GdAg2TlS3 (Pnma)

The starting structure is that of NdAg2TlS3 (Pnma), with Nd replaced by Gd.

VASP relaxed the atoms and the lattice in PBE+U, with PBE PAW potentials (S, Ag, Gd, Tl_d), a 520 eV cutoff, Gaussian smearing of 0.05 eV, U = 6 eV on Gd f and 2×6×2 k-points along the computed cell's own vectors. The spins are collinear and spin–orbit coupling is left out, so no moment has an orbital part. An atom's moment is the part within a sphere round it, so the atoms' moments needn't add up to the cell's. In a test, a search of spin orders like the one below ended with antiparallel spins for three in four known antiferromagnets, and with parallel ones for seven in eight ferromagnets.

Computing times, on virtual CPUs of a shared Intel Xeon server
Method | k-points | Work | Runs | Total CPU time
PBE+U (VASP) | 2×6×2 | 1 cell of 28 atoms, relaxed | 4 | 18 h
A total includes any relaxation, mostly from another method's geometry, and further runs for band edges, spin states, other properties or references, whose cells and meshes can differ.

The PBE+U formation energy is against the pure elements, each relaxed by the same method. It includes the fitted corrections of Wang et al. (2021) that the Materials Project uses: −0.503 eV for each S. In a test on known compounds, such values lay typically 0.05 eV per atom from measured enthalpies, and over 0.18 in one case of ten. It doesn't show whether the crystal is stable against other compounds.

The crystal is orthorhombic, Pnma (No. 62), with a = 14.014 Å, b = 4.133 Å, c = 11.385 Å. These and the sites are of the conventional cell, and the computed one has 28 atoms.

Element | Site | Position | Spin moment in PBE+U (μB)
S | 4c | 0.1412, 1/4, 0.2702 | −0.02
S | 4c | 0.4062, 1/4, 0.0677 | −0.02
S | 4c | 0.0888, 1/4, 0.8685 | −0.01
Ag | 4c | 0.0397, 1/4, 0.0864 | 0.00
Ag | 4c | 0.3213, 1/4, 0.2689 | 0.00
Gd | 4c | 0.0194, 3/4, 0.3368 | 6.86
Tl | 4c | 0.2322, 3/4, 0.0422 | 0.00

Property | Method and value
Net spin moment of the 28-atom cell | PBE+U gives 28.00 μB
Formation energy | PBE+U gives −1.070 eV/atom
Volume | PBE+U gives 23.55 Å³ per atom

In PBE+U the state given has parallel spins, and a gap at the computed k-points. Its spins started with sizes of 7 μB on Gd. The crystal was first relaxed from a start with parallel spins, and two other patterns of signs were then tried at that geometry. The first state is the one given. The nearest other had antiparallel spins that cancel, and lay within 1 meV per atom of Gd of it, above or below. So small a difference leaves the true order open. The relaxation kept the symmetry of the atoms and their starting spins. Any distortions of under 0.02 Å were then averaged out.